Trigonal CaNi2LiZn2 from first principles

This crystal was derived from CaAu2AgZn2 (P-3m1) by replacing Au by Ni, then replacing Ag by Li.

How was it computed?
Structure relaxed by r2SCAN in our DFT code. Also run on that structure: RPA@r2SCAN (VASP). Relaxed separately: the hybrid HSE06 (our DFT code) and PBEsol (our DFT code).

Computing times, on virtual CPUs of a shared AMD EPYC server
Method | k-points | One run
r2SCAN (our DFT code) | 11×11×6 | 40 s on 1 CPU
PBEsol (our DFT code) | 11×11×6 | 26 s on 1 CPU
r2SCAN (our DFT code, second run) | 11×11×6 | 28 s on 1 CPU
HSE06 (our DFT code) | 9×9×5 | 40 s on 4 CPUs
HSE03 (our DFT code) | 9×9×5 | 41 s on 4 CPUs
RPA@r2SCAN (VASP) | n/a | not given
PBEsol+DMFT (w2dynamics) | 12×12×8 | not given
One run is the wall time to compute the 6-atom cell from scratch, at fixed geometry with those k-points, plus any analysis of its bands, orbitals and charges, which differs between methods. The RPA's time for a cell covers about twenty starts of its program, on the primitive cell and several k-meshes, which count as one run. DMFT's k-points and times are for primitive cells, which can have fewer atoms, and one run covers its bands and all the iterations of its loop.

The properties listed below are for a state with no moment on Ni. The RPA's numerical error is about 5 meV per atom in a crystal with a clear gap and 15 in one without, or at times three times that, so it doesn't resolve smaller differences. Its formation energies count from magnetic elements whose own energies can be 0.1 to 0.2 eV per atom off. HSE06 tends to make a metal's bands too wide and its moments too large, so a GGA is often nearer to measurement. The density of states is a broadened average over interpolated bands, and can be 20% or more from the value at the Fermi level itself.

Where are the atoms?
{"space_group": "P-3m1 (No. 164)", "abc_angstrom": [4.131, 4.131, 6.604], "angles": [90, 90, 120], "sites": [["Ca", "1a", 0, 0, 0], ["Zn", "2d", 0.6667, 0.3333, 0.3115], ["Li", "1b", 0, 0, 0.5], ["Ni", "2d", 0.3333, 0.6667, 0.3203]]}

What does the calculation predict?
Formation energy (eV/atom): r2SCAN gives −0.123, HSE06 gives −0.119, PBEsol gives −0.125, RPA@r2SCAN gives −0.116
Volume per atom (Å³): r2SCAN gives 16.26, HSE06 gives 16.73, PBEsol gives 15.90
Bulk modulus (GPa): HSE06 gives 58, PBEsol gives 67
Density of states at E_F (states/eV per atom): r2SCAN gives 0.46, HSE06 gives 0.37, PBEsol gives 0.47
Highest phonon at Γ (cm⁻¹): r2SCAN gives 384, HSE06 gives 371, PBEsol gives 384

It has no band gap in r2SCAN. It has none in HSE06 or HSE03 either. Dynamical mean-field theory (PBEsol+DMFT in w2dynamics; U = 8.5 eV and J = 0.93 eV on Ni d) describes the paramagnet at 600 K. Such results depend on U and J. The paramagnet is a Fermi liquid. It has a mass enhancement of 1.1 and no large unscreened d moment.

What is known of its stability?
At 0 K, r2SCAN finds no imaginary vibration at the zone centre.